Relaxed structures: FeSi

In FeSi, one Si atom in 16 was replaced by Ni or Zn. All runs used one cell of 32 atoms, in which the atoms and the lattice relaxed.

FeSi (P213), relaxed in optPBE-vdW (VASP):
{"group": "P2_13", "cell": {"a": 4.47}, "sites": [["Fe", "4a", 0.1147, 0.8853, 0.3853], ["Si", "4a", 0.0901, 0.4099, 0.5901]]}

Ni substituting for Si in FeSi (P213), 1 in 16, spin-polarized, relaxed in r2SCAN (our DFT code) (doubtful: the cells may be in different spin or electronic states, so their differences needn't come from the stated change):
{"group": "R3", "cell": {"a": 12.585, "c": 7.727}, "sites": [["Fe", "3a", 0, 0, 0.9055], ["Fe", "9b", 0.0433, 0.7023, 0.7036], ["Fe", "9b", 0.0507, 0.2082, 0.7041], ["Fe", "9b", 0.1334, 0.0119, 0.3676], ["Fe", "9b", 0.1638, 0.4569, 0.7033], ["Fe", "9b", 0.1648, 0.3343, 0.221], ["Ni", "3a", 0, 0, 0.6008], ["Si", "9b", 0.0028, 0.5024, 0.596], ["Si", "9b", 0.0184, 0.3838, 0.1352], ["Si", "9b", 0.0221, 0.8815, 0.1405], ["Si", "9b", 0.031, 0.8175, 0.4715], ["Si", "9b", 0.1917, 0.719, 0.455]]}

Ni substituting for Si in FeSi (P213), 1 in 16, spin-polarized, relaxed in PBEsol (VASP) (doubtful):
{"group": "R3", "cell": {"a": 12.44, "c": 7.673}, "sites": [["Fe", "3a", 0, 0, 0.403], ["Fe", "9b", 0.0001, 0.4995, 0.3875], ["Fe", "9b", 0.0441, 0.7028, 0.2038], ["Fe", "9b", 0.048, 0.2065, 0.2047], ["Fe", "9b", 0.1294, 0.0105, 0.8667], ["Fe", "9b", 0.1576, 0.4524, 0.2038], ["Ni", "3a", 0, 0, 0.1013], ["Si", "9b", 0.0217, 0.3865, 0.6352], ["Si", "9b", 0.0224, 0.8846, 0.6346], ["Si", "9b", 0.0301, 0.8147, 0.973], ["Si", "9b", 0.1659, 0.8321, 0.4252], ["Si", "9b", 0.1918, 0.7184, 0.964]]}

Ni substituting for Si in FeSi (P213), 1 in 16, spin-polarized, relaxed in optPBE-vdW (VASP) (doubtful):
{"group": "R3", "cell": {"a": 12.621, "c": 7.785}, "sites": [["Fe", "3a", 0, 0, 0.4025], ["Fe", "9b", 0.0001, 0.4993, 0.3852], ["Fe", "9b", 0.043, 0.7033, 0.2052], ["Fe", "9b", 0.0474, 0.2073, 0.2056], ["Fe", "9b", 0.1288, 0.009, 0.8664], ["Fe", "9b", 0.1589, 0.4529, 0.2046], ["Ni", "3a", 0, 0, 0.1011], ["Si", "9b", 0.0225, 0.3869, 0.6354], ["Si", "9b", 0.0233, 0.8849, 0.6339], ["Si", "9b", 0.0295, 0.8143, 0.9744], ["Si", "9b", 0.1658, 0.8317, 0.4241], ["Si", "9b", 0.1923, 0.1404, 0.2974]]}

Zn substituting for Si in FeSi (P213), 1 in 16, spin-polarized, relaxed in r2SCAN (our DFT code) (doubtful: the cells may be in different spin or electronic states, so their differences needn't come from the stated change):
{"group": "R3", "cell": {"a": 12.59, "c": 7.749}, "sites": [["Fe", "3a", 0, 0, 0.4072], ["Fe", "9b", 0.0454, 0.7035, 0.2003], ["Fe", "9b", 0.0466, 0.2099, 0.2094], ["Fe", "9b", 0.1324, 0.013, 0.8641], ["Fe", "9b", 0.1614, 0.4573, 0.2021], ["Fe", "9b", 0.1659, 0.8311, 0.7206], ["Si", "9b", 0.0008, 0.5034, 0.0945], ["Si", "9b", 0.0208, 0.881, 0.6397], ["Si", "9b", 0.023, 0.3862, 0.635], ["Si", "9b", 0.0359, 0.8182, 0.97], ["Si", "9b", 0.1878, 0.7159, 0.9613], ["Zn", "3a", 0, 0, 0.102]]}

Zn substituting for Si in FeSi (P213), 1 in 16, spin-polarized, relaxed in PBEsol (VASP) (doubtful):
{"group": "R3", "cell": {"a": 12.467, "c": 7.684}, "sites": [["Fe", "3a", 0, 0, 0.4004], ["Fe", "9b", 0.0449, 0.7043, 0.2041], ["Fe", "9b", 0.0473, 0.2082, 0.207], ["Fe", "9b", 0.1309, 0.0097, 0.8637], ["Fe", "9b", 0.1577, 0.4531, 0.205], ["Fe", "9b", 0.1666, 0.8328, 0.7202], ["Si", "9b", 0.0223, 0.8848, 0.634], ["Si", "9b", 0.0232, 0.3869, 0.6364], ["Si", "9b", 0.0311, 0.8132, 0.9701], ["Si", "9b", 0.1656, 0.8319, 0.4256], ["Si", "9b", 0.1913, 0.7196, 0.9679], ["Zn", "3a", 0, 0, 0.0972]]}

Zn substituting for Si in FeSi (P213), 1 in 16, spin-polarized, relaxed in optPBE-vdW (VASP) (doubtful):
{"group": "R3", "cell": {"a": 12.651, "c": 7.8}, "sites": [["Fe", "3a", 0, 0, 0.9002], ["Fe", "9b", 0.0442, 0.705, 0.7051], ["Fe", "9b", 0.0468, 0.2089, 0.7078], ["Fe", "9b", 0.1295, 0.0083, 0.3638], ["Fe", "9b", 0.1588, 0.4537, 0.7059], ["Fe", "9b", 0.1666, 0.8328, 0.2181], ["Si", "9b", 0.0231, 0.8846, 0.1332], ["Si", "9b", 0.024, 0.3873, 0.1368], ["Si", "9b", 0.0309, 0.8124, 0.4705], ["Si", "9b", 0.1657, 0.8318, 0.9246], ["Si", "9b", 0.1922, 0.7201, 0.4682], ["Zn", "3a", 0, 0, 0.5983]]}

Zn substituting for Si in FeSi (P213), 1 in 16, spin-polarized, relaxed in r2SCAN+rVV10 (our DFT code) (doubtful: the cells may be in different spin or electronic states, so their differences needn't come from the stated change):
{"group": "R3", "cell": {"a": 12.563, "c": 7.734}, "sites": [["Fe", "3a", 0, 0, 0.407], ["Fe", "9b", 0.0455, 0.7033, 0.2002], ["Fe", "9b", 0.0468, 0.2095, 0.2089], ["Fe", "9b", 0.1326, 0.0131, 0.8643], ["Fe", "9b", 0.1615, 0.457, 0.2023], ["Fe", "9b", 0.1662, 0.8313, 0.7208], ["Si", "9b", 0.0011, 0.5033, 0.0946], ["Si", "9b", 0.021, 0.8812, 0.6396], ["Si", "9b", 0.0225, 0.3861, 0.6351], ["Si", "9b", 0.0358, 0.8181, 0.9699], ["Si", "9b", 0.1878, 0.716, 0.9612], ["Zn", "3a", 0, 0, 0.1018]]}
